Relaxed structures: Rb2TeO2F4

In Rb2TeO2F4, a fraction x of the O atoms was replaced by S. Every composition used one cell of 9 atoms with 2 of these sites, and the atoms and the lattice relaxed.

Rb2TeO2F4 (C2/m), relaxed in r2SCAN:
{"group": "C2/m", "cell": {"a": 10.484, "b": 5.958, "c": 4.873, "beta": 92.32}, "sites": [["F", "8j", 0.0674, 0.2377, 0.7705], ["O", "4i", 0.1494, 0, 0.1964], ["Rb", "4i", 0.1771, 0.5, 0.3068], ["Te", "2a", 0, 0, 0]]}

Rb2TeSOF4 (Cm), relaxed in PBEsol:
{"group": "Cm", "cell": {"a": 11.312, "b": 6.196, "c": 5.18, "beta": 92.94}, "sites": [["F", "4b", 0.0758, 0.2268, 0.2225], ["F", "4b", 0.4503, 0.2662, 0.7537], ["O", "2a", 0.1494, 0, 0.8254], ["Rb", "2a", 0.1474, 0.5, 0.6817], ["Rb", "2a", 0.3062, 0, 0.3778], ["S", "2a", 0.3338, 0.5, 0.1778], ["Te", "2a", 0.0109, 0, 0.985]]}

Rb2TeSOF4 (Cm), relaxed in r2SCAN+D4:
{"group": "Cm", "cell": {"a": 11.299, "b": 6.178, "c": 5.124, "beta": 92.88}, "sites": [["F", "4b", 0.0749, 0.2261, 0.2226], ["F", "4b", 0.4509, 0.2672, 0.7528], ["O", "2a", 0.1486, 0, 0.824], ["Rb", "2a", 0.1476, 0.5, 0.6754], ["Rb", "2a", 0.3073, 0, 0.3856], ["S", "2a", 0.3342, 0.5, 0.1792], ["Te", "2a", 0.0107, 0, 0.985]]}

Rb2TeS2F4 (C2/m), relaxed in PBEsol (doubtful: two programs disagree under PBEsol):
{"group": "C2/m", "cell": {"a": 12.281, "b": 6.19, "c": 5.406, "beta": 92.65}, "sites": [["F", "8j", 0.0414, 0.233, 0.2402], ["Rb", "4i", 0.1457, 0.5, 0.6369], ["S", "4i", 0.1743, 0, 0.8689], ["Te", "2a", 0, 0, 0]]}

Rb2TeS2F4 (C2/m), relaxed in r2SCAN+D4:
{"group": "C2/m", "cell": {"a": 11.913, "b": 6.297, "c": 5.322, "beta": 92.25}, "sites": [["F", "8j", 0.0468, 0.2286, 0.2367], ["Rb", "4i", 0.1462, 0.5, 0.6429], ["S", "4i", 0.1755, 0, 0.8464], ["Te", "2a", 0, 0, 0]]}
